Relaxed structures: K2LiAlP2

In K2LiAlP2, one Li atom in 4 was replaced by Na or Cd. All runs used one cell of 24 atoms, in which the atoms and the lattice relaxed.

K2LiAlP2 (Ibam), relaxed in r2SCAN:
{"group": "Ibam", "cell": {"a": 6.145, "b": 14.74, "c": 6.093}, "sites": [["Al", "4a", 0, 0, 0.25], ["K", "8j", 0.2263, 0.3259, 0.5], ["Li", "4b", 0, 0.5, 0.25], ["P", "8j", 0.2207, 0.0885, 0.5]]}

K2LiAlP2 (Ibam), relaxed in r2SCAN+rVV10:
{"group": "Ibam", "cell": {"a": 6.119, "b": 14.625, "c": 6.07}, "sites": [["Al", "4a", 0, 0, 0.25], ["K", "8j", 0.2258, 0.325, 0.5], ["Li", "4b", 0, 0.5, 0.25], ["P", "8j", 0.2214, 0.0894, 0.5]]}

Na substituting for Li in K2LiAlP2 (Ibam), 1 in 4, relaxed in r2SCAN:
24
Lattice="3.1286 -7.347 -3.0741 -3.1286 -7.347 3.0741 -6.2573 0 -6.1484" pbc="T T T"
Li -3.128 -7.347 -7.716
K -4.575 -9.912 -6.165
P -1.299 -8.695 -6.164
P -4.957 -6.001 -6.165
K -4.862 -2.561 -6.15
Al -6.288 -7.347 -4.612
Na -3.129 -7.349 -4.611
Al 0.03 -7.347 -4.61
K -4.819 -12.128 -3.08
K -1.682 -9.912 -3.058
P -4.958 -8.695 -3.059
P 1.38 -8.632 -3.061
P -7.637 -6.059 -3.062
P -1.3 -6.001 -3.058
K -4.567 -4.781 -3.068
K -1.395 -2.561 -3.073
Al -6.257 -7.369 -1.537
Li -3.129 -7.347 -1.506
Al 0 -7.325 -1.537
K -1.402 -12.134 0.01
P -1.38 -8.632 -0.013
P -4.878 -6.059 -0.012
K -1.726 -4.787 -0.01
Li -3.129 -7.345 1.537

Na substituting for Li in K2LiAlP2 (Ibam), 1 in 4, relaxed in PBEsol:
24
Lattice="3.1029 -7.3049 -3.0554 -3.1029 -7.3049 3.0554 -6.2059 0 -6.111" pbc="T T T"
Li -3.102 -7.305 -7.666
K -4.546 -9.853 -6.129
P -1.295 -8.665 -6.128
P -4.91 -5.947 -6.129
K -4.817 -2.541 -6.112
Al -6.236 -7.305 -4.584
Na -3.103 -7.307 -4.583
Al 0.03 -7.305 -4.582
K -4.772 -12.059 -3.063
K -1.389 -2.541 -3.055
K -1.66 -9.853 -3.038
P -4.91 -8.665 -3.038
P 1.379 -8.6 -3.042
P -7.585 -6.007 -3.043
P -1.296 -5.947 -3.037
K -4.537 -4.754 -3.048
Al -6.206 -7.324 -1.528
Li -3.104 -7.305 -1.501
Al 0 -7.286 -1.528
K -1.397 -12.071 0.011
P -1.379 -8.6 -0.013
P -4.827 -6.007 -0.012
K -1.706 -4.766 -0.011
Li -3.103 -7.303 1.528

Na substituting for Li in K2LiAlP2 (Ibam), 1 in 4, relaxed in r2SCAN+rVV10:
24
Lattice="3.1139 -7.2945 -3.0619 -3.1139 -7.2945 3.0619 -6.228 0 -6.124" pbc="T T T"
Li -3.114 -7.294 -7.684
K -4.547 -9.853 -6.139
P -1.298 -8.645 -6.14
P -4.929 -5.947 -6.142
K -4.844 -2.552 -6.126
Al -6.257 -7.294 -4.594
Na -3.114 -7.297 -4.593
Al 0.029 -7.294 -4.592
K -4.803 -12.032 -3.066
P -7.605 -6.003 -3.051
K -4.539 -4.738 -3.058
K -1.384 -2.552 -3.06
K -1.681 -9.853 -3.047
P -4.93 -8.645 -3.046
P 1.377 -8.583 -3.049
P -1.299 -5.947 -3.044
Al -6.228 -7.314 -1.531
Li -3.114 -7.294 -1.502
Al 0 -7.275 -1.531
K -1.391 -12.035 0.009
P -1.377 -8.583 -0.013
P -4.851 -6.003 -0.012
K -1.723 -4.741 -0.009
Li -3.114 -7.292 1.531

Cd substituting for Li in K2LiAlP2 (Ibam), 1 in 4, relaxed in r2SCAN:
24
Lattice="3.1245 -7.3709 -3.0651 -3.1245 -7.3709 3.0651 -6.2726 0 -6.1538" pbc="T T T"
Li -3.145 -7.369 -7.688
K -4.592 -9.966 -6.173
P -1.353 -8.71 -6.154
P -4.929 -6.035 -6.17
K -4.869 -2.556 -6.149
Al -6.304 -7.373 -4.622
Cd -3.139 -7.352 -4.612
Al 0.026 -7.373 -4.602
K -4.822 -12.14 -3.095
K -1.686 -9.966 -3.052
P -4.926 -8.71 -3.071
P 1.373 -8.665 -3.062
P -7.645 -6.082 -3.077
P -1.35 -6.035 -3.055
K -4.581 -4.769 -3.064
K -1.41 -2.556 -3.076
Al -6.264 -7.368 -1.547
Li -3.134 -7.369 -1.537
Al -0.003 -7.373 -1.535
K -1.412 -12.191 0.011
P -1.379 -8.665 -0.009
P -4.882 -6.082 -0.018
K -1.718 -4.82 -0.017
Li -3.127 -7.374 1.53

Cd substituting for Li in K2LiAlP2 (Ibam), 1 in 4, relaxed in PBEsol:
24
Lattice="3.0732 -7.3688 -3.033 -3.0732 -7.3688 3.033 -6.2004 0 -6.1209" pbc="T T T"
Li -3.117 -7.369 -7.636
K -4.557 -9.958 -6.139
P -1.363 -8.722 -6.098
P -4.853 -6.025 -6.136
K -4.809 -2.55 -6.118
Al -6.23 -7.372 -4.606
Al 0.016 -7.372 -4.562
Cd -3.107 -7.331 -4.584
K -4.752 -12.132 -3.089
P -4.851 -8.722 -3.07
P -7.56 -6.065 -3.069
K -1.657 -9.958 -3.028
P 1.364 -8.681 -3.037
P -1.361 -6.025 -3.032
K -4.536 -4.764 -3.046
K -1.405 -2.55 -3.05
Al -6.18 -7.354 -1.551
Li -3.097 -7.369 -1.532
Al -0.007 -7.38 -1.523
K -1.404 -12.201 0.002
P -1.378 -8.681 -0.009
P -4.801 -6.065 -0.033
K -1.683 -4.832 -0.016
Li -3.08 -7.375 1.51

Cd substituting for Li in K2LiAlP2 (Ibam), 1 in 4, relaxed in r2SCAN+rVV10:
24
Lattice="3.1071 -7.3183 -3.0534 -3.1071 -7.3183 3.0534 -6.2379 0 -6.1306" pbc="T T T"
Li -3.127 -7.318 -7.661
K -4.562 -9.908 -6.15
P -1.351 -8.659 -6.13
P -4.895 -5.98 -6.147
K -4.844 -2.55 -6.126
Al -6.27 -7.32 -4.606
Cd -3.122 -7.3 -4.595
Al 0.026 -7.32 -4.584
K -4.8 -12.042 -3.084
P -4.892 -8.659 -3.06
P -7.608 -6.027 -3.065
K -4.551 -4.724 -3.052
K -1.4 -2.55 -3.064
K -1.682 -9.908 -3.04
P 1.371 -8.615 -3.05
P -1.349 -5.98 -3.043
Al -6.229 -7.313 -1.542
Li -3.117 -7.318 -1.529
Al -0.003 -7.322 -1.53
K -1.402 -12.09 0.009
P -1.377 -8.615 -0.009
P -4.85 -6.027 -0.018
K -1.711 -4.772 -0.015
Li -3.11 -7.321 1.524
